Relaxed structures: LiIn

The crystal structure of LiIn was changed from Fd-3m to CsCl type or CuPt type. The composition was held, and the atoms and the lattice relaxed within each structure's symmetry.

LiIn (Fd-3m), unstable to distortion according to a learned potential, relaxed in r2SCAN (VASP):
{"group": "Fd-3m", "origin": 2, "cell": {"a": 6.818}, "sites": [["In", "8b", 0.125, 0.125, 0.625], ["Li", "8a", 0.125, 0.125, 0.125]]}

LiIn (Fd-3m), unstable to distortion according to a learned potential, relaxed in LDA (VASP):
{"group": "Fd-3m", "origin": 2, "cell": {"a": 6.67}, "sites": [["In", "8b", 0.125, 0.125, 0.625], ["Li", "8a", 0.125, 0.125, 0.125]]}

LiIn (Pm-3m), relaxed in r2SCAN (VASP):
{"group": "Pm-3m", "cell": {"a": 3.357}, "sites": [["In", "1b", 0.5, 0.5, 0.5], ["Li", "1a", 0, 0, 0]]}

LiIn (Pm-3m), relaxed in LDA (VASP):
{"group": "Pm-3m", "cell": {"a": 3.276}, "sites": [["In", "1b", 0.5, 0.5, 0.5], ["Li", "1a", 0, 0, 0]]}

LiIn (R-3m), unstable to distortion according to a learned potential, relaxed in r2SCAN (VASP):
{"group": "R-3m", "cell": {"a": 3.196, "c": 14.444}, "sites": [["In", "3b", 0, 0, 0.5], ["Li", "3a", 0, 0, 0]]}

LiIn (R-3m), unstable to distortion according to a learned potential, relaxed in LDA (VASP):
{"group": "R-3m", "cell": {"a": 3.126, "c": 14.019}, "sites": [["In", "3b", 0, 0, 0.5], ["Li", "3a", 0, 0, 0]]}
